Relaxed structures: CaMg14Nb

Biaxial strain was applied to CaMg14Nb in the (0001) plane. Positive strain is tensile. The atoms and the rest of the lattice relaxed, so that the only stress is the imposed one.

CaMg14Nb (P-6m2), -1.6% biaxial strain in the (0001) plane, relaxed in PBEsol:
{"group": "P-6m2", "cell": {"a": 6.316, "c": 10.241}, "sites": [["Ca", "1a", 0, 0, 0], ["Mg", "2h", "1/3", "2/3", 0.2413], ["Mg", "3j", 0.5047, 0.0095, 0], ["Mg", "3k", 0.0022, 0.5011, 0.5], ["Mg", "6n", 0.3276, 0.1638, 0.264], ["Nb", "1b", 0, 0, 0.5]]}

CaMg14Nb (P-6m2), -0.8% biaxial strain in the (0001) plane, relaxed in PBEsol:
{"group": "P-6m2", "cell": {"a": 6.367, "c": 10.205}, "sites": [["Ca", "1a", 0, 0, 0], ["Mg", "2h", "1/3", "2/3", 0.2412], ["Mg", "3j", 0.505, 0.0101, 0], ["Mg", "3k", 0.0025, 0.5013, 0.5], ["Mg", "6n", 0.3272, 0.1636, 0.264], ["Nb", "1b", 0, 0, 0.5]]}

CaMg14Nb (P-6m2), +0.8% biaxial strain in the (0001) plane, relaxed in PBEsol:
{"group": "P-6m2", "cell": {"a": 6.47, "c": 10.141}, "sites": [["Ca", "1a", 0, 0, 0], ["Mg", "2h", "1/3", "2/3", 0.2411], ["Mg", "3j", 0.5057, 0.0114, 0], ["Mg", "3k", 0.0034, 0.5017, 0.5], ["Mg", "6n", 0.3264, 0.1632, 0.2643], ["Nb", "1b", 0, 0, 0.5]]}

CaMg14Nb (P-6m2), +1.6% biaxial strain in the (0001) plane, relaxed in PBEsol:
{"group": "P-6m2", "cell": {"a": 6.522, "c": 10.111}, "sites": [["Ca", "1a", 0, 0, 0], ["Mg", "2h", "1/3", "2/3", 0.241], ["Mg", "3j", 0.5061, 0.0121, 0], ["Mg", "3k", 0.0039, 0.5019, 0.5], ["Mg", "6n", 0.326, 0.163, 0.2645], ["Nb", "1b", 0, 0, 0.5]]}

CaMg14Nb (P-6m2), +1.6% biaxial strain in the (0001) plane, other dimensions held, relaxed in PBEsol:
{"group": "P-6m2", "cell": {"a": 6.522, "c": 10.172}, "sites": [["Ca", "1a", 0, 0, 0], ["Mg", "2h", "1/3", "2/3", 0.2408], ["Mg", "3j", 0.506, 0.012, 0], ["Mg", "3k", 0.0038, 0.5019, 0.5], ["Mg", "6n", 0.3257, 0.1629, 0.2648], ["Nb", "1b", 0, 0, 0.5]]}
